Tetragonal Zn8Se3STe4 from first principles

This crystal was derived from Cd2SeTe (P3m1; itself made from CdSe by substitution) by relaxing it anew from a structure of space group P-4m2, then replacing Cd by Zn, then replacing 25% of the Se by S in an ordered pattern.

Structure relaxed by PBEsol in the program VASP. Also run on that structure: the hybrid HSE06@PBE (GPAW). Relaxed separately: the machine-learned potential PET-OMAD-S.

Computing times, on virtual CPUs of a shared server
Method | k-points | One run
PBEsol (VASP) | 4×4×4 | not given
HSE06@PBE (GPAW) | 2×2×2 | 2.8 min on 4 CPUs
PET-OMAD-S | n/a | under 1 s on 1 CPU
One run is the wall time to compute the 16-atom cell from scratch, at fixed geometry with those k-points, plus any analysis of its bands, orbitals and charges, which differs between methods.

Spin-orbit coupling is left out of the properties listed below, though the crystal holds Te. The formation energy's elemental references include the S8 molecule.

The crystal is tetragonal (I-4m2). Its primitive cell in extended XYZ format, in Å:
16
Lattice="4.1236 4.1236 5.8052 -4.1236 4.1236 -5.8052 -4.1236 4.1236 5.8052" pbc="T T T"
S -2.062 6.185 5.805
Se -2.062 6.185 0
Se -2.062 2.062 0.014
Se -6.185 6.185 -0.014
Zn -2.062 4.116 -1.343
Zn -2.062 4.189 4.497
Zn -2.062 8.182 4.497
Zn 2.062 4.131 4.462
Zn 0.065 2.062 1.308
Zn -4.131 6.185 1.343
Zn -0.065 6.185 7.114
Zn 0.008 6.185 1.343
Te -4.127 4.127 -2.903
Te -4.121 4.121 2.903
Te -4.121 8.25 2.903
Te -0.003 4.121 2.903

At 0 K, PET-OMAD-S finds no imaginary vibration at the zone centre.

Property | PBEsol | HSE06@PBE | PET-OMAD-S
Band gap (eV) | 0.88 | 1.84 | n/a
Formation energy (eV/atom) | −0.517 | n/a | −0.525
Volume per atom (Å³) | 24.68 | n/a | 24.69
Bulk modulus (GPa) | n/a | n/a | 56

In PBEsol the gap is direct in this ordered cell. The force field Stillinger-Weber disagrees on the bulk modulus, giving 79 GPa.